Crystal record: ScTiC2 (R-3m)

The starting structure is that of TiN (Fm-3m), with half of the Ti replaced by Sc and N replaced by C in one ordered arrangement.

How was it computed?
The geometry is from PBEsol (VASP, 520 eV cutoff) under symmetry constraints. Values from the machine-learned potential PET-OMat-S follow a separate relaxation.

Computing times, on virtual CPUs of a shared server
Method | k-points | One run
PBEsol (VASP) | 14×14×14 | 3.7 min on 1 CPU
r2SCAN (VASP) | 14×14×14 | 2.6 min on 8 CPUs
PET-OMat-S | n/a | under 1 s on 1 CPU
One run is the wall time to compute the 4-atom cell from scratch, at fixed geometry with those k-points, plus any analysis of its bands, orbitals and charges, which differs between methods.

The density of states is a broadened average over interpolated bands, and can be 20% or more from the value at the Fermi level itself. The formation energy's elemental references include diamond-cubic C.

Where are the atoms?
The crystal is trigonal (R-3m). Its primitive cell in POSCAR format:
ScTiC2
1.0
-3.1365 0 0
1.5682 -2.7163 0
1.5682 0.9054 5.1914
C Sc Ti
2 1 1
Direct
0.4862 0.7431 0.2293
0.5138 0.2569 0.7707
0 0.5 0.5
0 0 0

What does the calculation predict?
Property | Method and value
Formation energy (eV/atom) | PBEsol gives −0.569, PET-OMat-S gives −0.550
Bulk modulus (GPa) | PET-OMat-S gives 193
Density of states within 0.4 eV of E_F (states/eV per atom) | PBEsol gives 0.42

What is known of its stability?
At 0 K, PET-OMat-S finds no imaginary vibration in a supercell of 16 atoms.